Relaxed structures: LaNiAuSn2

In LaNiAuSn2, one Sn atom in 12 (5-fold site) was replaced by As, Sb or Bi. All runs used one cell of 30 atoms, in which the atoms and the lattice relaxed.

LaNiAuSn2 (Cmme), relaxed in r2SCAN:
{"group": "Cmme", "cell": {"a": 6.471, "b": 6.488, "c": 10.465}, "sites": [["Au", "4a", 0.25, 0, 0], ["La", "4g", 0, 0.25, 0.7484], ["Ni", "4g", 0, 0.25, 0.3887], ["Sn", "4b", 0.25, 0, 0.5], ["Sn", "4g", 0, 0.25, 0.1519]]}

LaNiAuSn2 (Cmme), relaxed in PBEsol:
{"group": "Cmme", "cell": {"a": 6.414, "b": 6.43, "c": 10.365}, "sites": [["Au", "4a", 0.25, 0, 0], ["La", "4g", 0, 0.25, 0.7478], ["Ni", "4g", 0, 0.25, 0.3888], ["Sn", "4b", 0.25, 0, 0.5], ["Sn", "4g", 0, 0.25, 0.1522]]}

LaNiAuSn2 (Cmme), relaxed in HSE06:
{"group": "Cmme", "cell": {"a": 6.455, "b": 6.474, "c": 10.439}, "sites": [["Au", "4a", 0.25, 0, 0], ["La", "4g", 0, 0.25, 0.7478], ["Ni", "4g", 0, 0.25, 0.391], ["Sn", "4b", 0.25, 0, 0.5], ["Sn", "4g", 0, 0.25, 0.1533]]}

LaNiAuSn2 (Cmme), relaxed in HSE12:
{"group": "Cmme", "cell": {"a": 6.446, "b": 6.464, "c": 10.426}, "sites": [["Au", "4a", 0.25, 0, 0], ["La", "4g", 0, 0.25, 0.7476], ["Ni", "4g", 0, 0.25, 0.3916], ["Sn", "4b", 0.25, 0, 0.5], ["Sn", "4g", 0, 0.25, 0.1537]]}

As substituting for Sn (5-fold site) in LaNiAuSn2 (Cmme), 1 in 12, relaxed in r2SCAN:
{"group": "Cmm2", "cell": {"a": 6.44, "b": 19.361, "c": 10.454}, "sites": [["As", "2a", 0, 0, 0.8359], ["Au", "4c", 0.25, 0.25, 0.0006], ["Au", "8f", 0.2389, 0.0803, 0.9976], ["La", "2a", 0, 0, 0.2542], ["La", "2b", 0, 0.5, 0.7508], ["La", "4e", 0, 0.1633, 0.7496], ["La", "4e", 0, 0.3338, 0.2502], ["Ni", "2a", 0, 0, 0.6183], ["Ni", "2b", 0, 0.5, 0.3859], ["Ni", "4e", 0, 0.1665, 0.3883], ["Ni", "4e", 0, 0.3339, 0.614], ["Sn", "2b", 0, 0.5, 0.1487], ["Sn", "4c", 0.25, 0.25, 0.5016], ["Sn", "4e", 0, 0.1669, 0.1518], ["Sn", "4e", 0, 0.3342, 0.8514], ["Sn", "8f", 0.2495, 0.4169, 0.5002]]}

As substituting for Sn (5-fold site) in LaNiAuSn2 (Cmme), 1 in 12, relaxed in PBEsol:
{"group": "Cmm2", "cell": {"a": 6.384, "b": 19.187, "c": 10.348}, "sites": [["As", "2a", 0, 0, 0.8369], ["Au", "4c", 0.25, 0.25, 0.0009], ["Au", "8f", 0.2376, 0.0797, 0.9961], ["La", "2a", 0, 0, 0.2549], ["La", "2b", 0, 0.5, 0.7499], ["La", "4e", 0, 0.1637, 0.7491], ["La", "4e", 0, 0.3338, 0.2509], ["Ni", "2a", 0, 0, 0.6188], ["Ni", "2b", 0, 0.5, 0.386], ["Ni", "4e", 0, 0.1664, 0.3885], ["Ni", "4e", 0, 0.3337, 0.6143], ["Sn", "2b", 0, 0.5, 0.1488], ["Sn", "4c", 0.25, 0.25, 0.5016], ["Sn", "4e", 0, 0.1666, 0.152], ["Sn", "4e", 0, 0.3344, 0.8518], ["Sn", "8f", 0.2495, 0.4169, 0.5005]]}

As substituting for Sn (5-fold site) in LaNiAuSn2 (Cmme), 1 in 12, relaxed in HSE06:
{"group": "Cmm2", "cell": {"a": 6.421, "b": 19.309, "c": 10.431}, "sites": [["As", "2a", 0, 0, 0.8375], ["Au", "4c", 0.25, 0.25, 0.0004], ["Au", "8f", 0.2399, 0.0804, 0.9971], ["La", "2a", 0, 0, 0.2547], ["La", "2b", 0, 0.5, 0.7496], ["La", "4e", 0, 0.1632, 0.7486], ["La", "4e", 0, 0.3338, 0.2513], ["Ni", "2a", 0, 0, 0.6181], ["Ni", "2b", 0, 0.5, 0.3884], ["Ni", "4e", 0, 0.1664, 0.3904], ["Ni", "4e", 0, 0.3339, 0.6114], ["Sn", "2b", 0, 0.5, 0.1504], ["Sn", "4c", 0.25, 0.25, 0.5015], ["Sn", "4e", 0, 0.1669, 0.1531], ["Sn", "4e", 0, 0.3338, 0.8494], ["Sn", "8f", 0.2499, 0.0829, 0.5002]]}

Sb substituting for Sn (5-fold site) in LaNiAuSn2 (Cmme), 1 in 12, relaxed in r2SCAN:
{"group": "Cmm2", "cell": {"a": 6.466, "b": 19.477, "c": 10.473}, "sites": [["Au", "4c", 0.25, 0.25, 0.9989], ["Au", "8f", 0.2471, 0.4155, 0.0026], ["La", "2a", 0, 0, 0.2528], ["La", "2b", 0, 0.5, 0.7473], ["La", "4e", 0, 0.1658, 0.7468], ["La", "4e", 0, 0.3336, 0.2516], ["Ni", "2a", 0, 0, 0.6117], ["Ni", "2b", 0, 0.5, 0.3888], ["Ni", "4e", 0, 0.1667, 0.3886], ["Ni", "4e", 0, 0.3336, 0.6108], ["Sb", "2a", 0, 0, 0.8468], ["Sn", "2b", 0, 0.5, 0.1529], ["Sn", "4c", 0.25, 0.25, 0.4999], ["Sn", "4e", 0, 0.1675, 0.1522], ["Sn", "4e", 0, 0.3327, 0.8471], ["Sn", "8f", 0.25, 0.0834, 0.4993]]}

Sb substituting for Sn (5-fold site) in LaNiAuSn2 (Cmme), 1 in 12, relaxed in PBEsol:
{"group": "Cmm2", "cell": {"a": 6.41, "b": 19.297, "c": 10.37}, "sites": [["Au", "4c", 0.25, 0.25, 0.9993], ["Au", "8f", 0.2481, 0.416, 0.0017], ["La", "2a", 0, 0, 0.2538], ["La", "2b", 0, 0.5, 0.7467], ["La", "4e", 0, 0.1659, 0.7464], ["La", "4e", 0, 0.3336, 0.2522], ["Ni", "2a", 0, 0, 0.6117], ["Ni", "2b", 0, 0.5, 0.389], ["Ni", "4e", 0, 0.1667, 0.3887], ["Ni", "4e", 0, 0.3335, 0.6109], ["Sb", "2a", 0, 0, 0.8465], ["Sn", "2b", 0, 0.5, 0.1531], ["Sn", "4c", 0.25, 0.25, 0.5], ["Sn", "4e", 0, 0.1673, 0.1524], ["Sn", "4e", 0, 0.3328, 0.8472], ["Sn", "8f", 0.25, 0.4166, 0.4995]]}

Sb substituting for Sn (5-fold site) in LaNiAuSn2 (Cmme), 1 in 12, relaxed in HSE06:
{"group": "Cmm2", "cell": {"a": 6.444, "b": 19.411, "c": 10.459}, "sites": [["Au", "4c", 0.25, 0.25, 0.9992], ["Au", "8f", 0.2478, 0.416, 0.0019], ["La", "2a", 0, 0, 0.2542], ["La", "2b", 0, 0.5, 0.7464], ["La", "4e", 0, 0.1658, 0.7462], ["La", "4e", 0, 0.3336, 0.2524], ["Ni", "2a", 0, 0, 0.61], ["Ni", "2b", 0, 0.5, 0.391], ["Ni", "4e", 0, 0.1668, 0.3906], ["Ni", "4e", 0, 0.3336, 0.6091], ["Sb", "2a", 0, 0, 0.8455], ["Sn", "2b", 0, 0.5, 0.1546], ["Sn", "4c", 0.25, 0.25, 0.5001], ["Sn", "4e", 0, 0.1674, 0.1535], ["Sn", "4e", 0, 0.3327, 0.846], ["Sn", "8f", 0.25, 0.0834, 0.4992]]}

Bi substituting for Sn (5-fold site) in LaNiAuSn2 (Cmme), 1 in 12, relaxed in r2SCAN:
{"group": "Cmm2", "cell": {"a": 6.489, "b": 19.534, "c": 10.487}, "sites": [["Au", "4c", 0.25, 0.25, 0.9973], ["Au", "8f", 0.2378, 0.4118, 0.0076], ["Bi", "2a", 0, 0, 0.8498], ["La", "2a", 0, 0, 0.2513], ["La", "2b", 0, 0.5, 0.7464], ["La", "4e", 0, 0.1667, 0.7455], ["La", "4e", 0, 0.3333, 0.2529], ["Ni", "2a", 0, 0, 0.6061], ["Ni", "2b", 0, 0.5, 0.3893], ["Ni", "4e", 0, 0.1669, 0.389], ["Ni", "4e", 0, 0.3335, 0.6089], ["Sn", "2b", 0, 0.5, 0.1537], ["Sn", "4c", 0.25, 0.25, 0.4994], ["Sn", "4e", 0, 0.1681, 0.1526], ["Sn", "4e", 0, 0.3319, 0.8442], ["Sn", "8f", 0.2498, 0.4165, 0.4984]]}

Bi substituting for Sn (5-fold site) in LaNiAuSn2 (Cmme), 1 in 12, relaxed in PBEsol:
{"group": "Cmm2", "cell": {"a": 6.433, "b": 19.357, "c": 10.38}, "sites": [["Au", "4c", 0.25, 0.25, 0.9978], ["Au", "8f", 0.2389, 0.4122, 0.0064], ["Bi", "2a", 0, 0, 0.8503], ["La", "2a", 0, 0, 0.2522], ["La", "2b", 0, 0.5, 0.7461], ["La", "4e", 0, 0.1667, 0.745], ["La", "4e", 0, 0.3333, 0.2536], ["Ni", "2a", 0, 0, 0.6069], ["Ni", "2b", 0, 0.5, 0.3895], ["Ni", "4e", 0, 0.1668, 0.3893], ["Ni", "4e", 0, 0.3335, 0.6087], ["Sn", "2b", 0, 0.5, 0.1538], ["Sn", "4c", 0.25, 0.25, 0.4993], ["Sn", "4e", 0, 0.168, 0.153], ["Sn", "4e", 0, 0.3318, 0.844], ["Sn", "8f", 0.2499, 0.4166, 0.4987]]}

Bi substituting for Sn (5-fold site) in LaNiAuSn2 (Cmme), 1 in 12, relaxed in HSE06:
{"group": "Cmm2", "cell": {"a": 6.468, "b": 19.477, "c": 10.467}, "sites": [["Au", "4c", 0.25, 0.25, 0.998], ["Au", "8f", 0.2396, 0.4127, 0.0064], ["Bi", "2a", 0, 0, 0.8476], ["La", "2a", 0, 0, 0.253], ["La", "2b", 0, 0.5, 0.7455], ["La", "4e", 0, 0.1667, 0.745], ["La", "4e", 0, 0.3333, 0.2535], ["Ni", "2a", 0, 0, 0.6037], ["Ni", "2b", 0, 0.5, 0.3917], ["Ni", "4e", 0, 0.167, 0.3911], ["Ni", "4e", 0, 0.3334, 0.6074], ["Sn", "2b", 0, 0.5, 0.1554], ["Sn", "4c", 0.25, 0.25, 0.4995], ["Sn", "4e", 0, 0.1679, 0.1539], ["Sn", "4e", 0, 0.332, 0.8436], ["Sn", "8f", 0.2496, 0.4163, 0.4984]]}

Bi substituting for Sn (5-fold site) in LaNiAuSn2 (Cmme), 1 in 12, relaxed in HSE12:
{"group": "Cmm2", "cell": {"a": 6.458, "b": 19.441, "c": 10.458}, "sites": [["Au", "4c", 0.25, 0.25, 0.9981], ["Au", "8f", 0.2398, 0.4128, 0.0062], ["Bi", "2a", 0, 0, 0.847], ["La", "2a", 0, 0, 0.2534], ["La", "2b", 0, 0.5, 0.7452], ["La", "4e", 0, 0.1667, 0.7447], ["La", "4e", 0, 0.3333, 0.2538], ["Ni", "2a", 0, 0, 0.6031], ["Ni", "2b", 0, 0.5, 0.3923], ["Ni", "4e", 0, 0.167, 0.3917], ["Ni", "4e", 0, 0.3334, 0.6069], ["Sn", "2b", 0, 0.5, 0.1559], ["Sn", "4c", 0.25, 0.25, 0.4995], ["Sn", "4e", 0, 0.1679, 0.1544], ["Sn", "4e", 0, 0.332, 0.8433], ["Sn", "8f", 0.2495, 0.4163, 0.4984]]}
